Computed properties of WIrCu4 (F-43m)

This crystal was derived from TaIrCu4 (F-43m) by replacing Ta by W.

Method
We optimised the atoms and lattice with plane-wave r2SCAN in our DFT code, keeping the symmetry. For comparison we relaxed it with the hybrid HSE06 (our DFT code), PBEsol (our DFT code) and the machine-learned potential PET-OMAD-S.

Computing times, on virtual CPUs of a shared AMD EPYC server
Method | k-points | One run
r2SCAN (our DFT code) | 9×9×9 | 33 s on 1 CPU
r2SCAN (VASP) | 9×9×9 | not given
PBEsol (our DFT code) | 9×9×9 | 22 s on 1 CPU
mBEEF (VASP) | 9×9×9 | not given
rSCAN (GPAW) | 9×9×9 | not given
HSE06 (our DFT code) | 7×7×7 | 39 s on 4 CPUs
PET-OMAD-S | n/a | under 1 s on 1 CPU
One run is the wall time to compute the 6-atom cell from scratch, at fixed geometry with those k-points, plus any analysis of its bands, orbitals and charges, which differs between methods.

HSE06 tends to make a metal's bands too wide and its moments too large, so a GGA is often nearer to measurement. The density of states is a broadened average over interpolated bands, and can be 20% or more from the value at the Fermi level itself.

Structure
The crystal is cubic, F-43m (No. 216), with a = 6.650 Å. Its sites are Cu 16e (0.125, 0.125, 0.625); W 4a (0, 0, 0); Ir 4c (1/4, 1/4, 1/4).

Properties
Property | r2SCAN | HSE06 | PBEsol | PET-OMAD-S
Formation energy (eV/atom) | 0.128 | 0.214 | 0.123 | 0.088
Volume per atom (Å³) | 12.25 | 12.34 | 12.14 | 12.12
Bulk modulus (GPa) | 250 | 236 | 253 | 238
Density of states at E_F (states/eV per atom) | 0.57 | 0.44 | 0.60 | n/a
Shear modulus (GPa) | 105 | n/a | 107 | 95
Debye temperature from elasticity (K) | 393 | n/a | 395 | 374
Highest phonon at Γ (cm⁻¹) | n/a | n/a | 424 | 425

It has no band gap in r2SCAN. It has none in HSE06 either.

Stability
At 0 K, PBEsol finds no imaginary vibration at the zone centre. In r2SCAN it is unstable against its elements.